Relaxed structures: Ti3Cu

Films of Ti3Cu with (110) faces were cut to different thicknesses. Each has the bulk's composition, and bare surfaces. Indices refer to the conventional cell of the ordered crystal (P4/mmm). On the cubic axes of the simpler crystal in which Ti and Cu aren't told apart, (110) is of the type {100}. The in-plane lattice was held at the bulk's, and all atoms relaxed.

The (110) surface of Ti3Cu (P4/mmm), 4.0 Å film, relaxed in r2SCAN:
8
Lattice="7.5428 0 0 0 4.0788 0 0 0 15.0184" pbc="T T F"
Ti 1.984 0 6.549
Ti 5.558 0 6.549
Ti 0 2.039 6.653
Cu 3.771 2.039 6.762
Cu 3.771 0 8.256
Ti 0 0 8.366
Ti 1.984 2.039 8.47
Ti 5.558 2.039 8.47

The (110) surface of Ti3Cu (P4/mmm), 4.0 Å film, relaxed in PBEsol:
8
Lattice="7.4759 0 0 0 4.0367 0 0 0 15.0184" pbc="T T F"
Ti 1.958 0 6.548
Ti 5.518 0 6.548
Ti 0 2.018 6.655
Cu 3.738 2.018 6.759
Cu 3.738 0 8.26
Ti 0 0 8.363
Ti 1.958 2.018 8.47
Ti 5.518 2.018 8.47

The (110) surface of Ti3Cu (P4/mmm), 4.0 Å film, relaxed in r2SCAN+rVV10:
8
Lattice="7.5124 0 0 0 4.0686 0 0 0 15.0184" pbc="T T F"
Ti 1.979 0 6.544
Ti 5.533 0 6.544
Ti 0 2.034 6.652
Cu 3.756 2.034 6.761
Cu 3.756 0 8.257
Ti 0 0 8.366
Ti 1.979 2.034 8.474
Ti 5.533 2.034 8.474

The (110) surface of Ti3Cu (P4/mmm), 6.1 Å film, relaxed in r2SCAN:
12
Lattice="7.5428 0 0 0 4.0788 0 0 0 17.0368" pbc="T T F"
Ti 2.04 0 6.517
Ti 5.503 0 6.517
Ti 0 2.039 6.658
Cu 3.771 2.039 6.678
Ti 0 0 8.518
Cu 3.771 0 8.518
Ti 2.006 2.039 8.518
Ti 5.537 2.039 8.518
Ti 0 2.039 10.379
Cu 3.771 2.039 10.358
Ti 2.04 0 10.52
Ti 5.503 0 10.52

The (110) surface of Ti3Cu (P4/mmm), 6.1 Å film, relaxed in PBEsol:
12
Lattice="7.4759 0 0 0 4.0367 0 0 0 17.0368" pbc="T T F"
Ti 2.01 0 6.528
Ti 5.466 0 6.528
Ti 0 2.018 6.672
Cu 3.738 2.018 6.689
Ti 0 0 8.518
Cu 3.738 0 8.518
Ti 1.981 2.018 8.518
Ti 5.494 2.018 8.518
Cu 3.738 2.018 10.348
Ti 0 2.018 10.365
Ti 2.01 0 10.508
Ti 5.466 0 10.508

The (110) surface of Ti3Cu (P4/mmm), 6.1 Å film, relaxed in r2SCAN+rVV10:
12
Lattice="7.5124 0 0 0 4.0686 0 0 0 17.0368" pbc="T T F"
Ti 2.034 0 6.512
Ti 5.479 0 6.512
Ti 0 2.034 6.655
Cu 3.756 2.034 6.679
Ti 0 0 8.518
Cu 3.756 0 8.518
Ti 1.999 2.034 8.518
Ti 5.513 2.034 8.518
Ti 0 2.034 10.382
Cu 3.756 2.034 10.357
Ti 2.034 0 10.524
Ti 5.479 0 10.524

The (110) surface of Ti3Cu (P4/mmm), 8.1 Å film, relaxed in r2SCAN:
16
Lattice="7.5428 0 0 0 4.0788 0 0 0 19.0552" pbc="T T F"
Ti 2.093 0 6.52
Ti 5.45 0 6.52
Ti 0 2.039 6.599
Cu 3.771 2.039 6.678
Ti 0 0 8.46
Cu 3.771 0 8.485
Ti 1.966 2.039 8.494
Ti 5.577 2.039 8.494
Ti 1.966 0 10.561
Ti 5.577 0 10.561
Ti 0 2.039 10.595
Cu 3.771 2.039 10.57
Cu 3.771 0 12.377
Ti 0 0 12.456
Ti 2.093 2.039 12.536
Ti 5.45 2.039 12.536

The (110) surface of Ti3Cu (P4/mmm), 8.1 Å film, relaxed in PBEsol:
16
Lattice="7.4759 0 0 0 4.0367 0 0 0 19.0552" pbc="T T F"
Ti 2.074 0 6.543
Ti 5.401 0 6.543
Ti 0 2.018 6.607
Cu 3.738 2.018 6.714
Ti 0 0 8.447
Cu 3.738 0 8.527
Ti 1.926 2.018 8.499
Ti 5.55 2.018 8.499
Cu 3.738 2.018 10.529
Ti 1.926 0 10.556
Ti 5.55 0 10.556
Ti 0 2.018 10.608
Cu 3.738 0 12.341
Ti 0 0 12.448
Ti 2.074 2.018 12.512
Ti 5.401 2.018 12.512

The (110) surface of Ti3Cu (P4/mmm), 8.1 Å film, relaxed in r2SCAN+rVV10:
16
Lattice="7.5124 0 0 0 4.0686 0 0 0 19.0552" pbc="T T F"
Ti 2.086 0 6.517
Ti 5.427 0 6.517
Ti 0 2.034 6.598
Cu 3.756 2.034 6.682
Ti 0 0 8.461
Cu 3.756 0 8.491
Ti 1.959 2.034 8.496
Ti 5.553 2.034 8.496
Ti 1.959 0 10.559
Ti 5.553 0 10.559
Ti 0 2.034 10.594
Cu 3.756 2.034 10.564
Cu 3.756 0 12.373
Ti 0 0 12.457
Ti 2.086 2.034 12.538
Ti 5.427 2.034 12.538
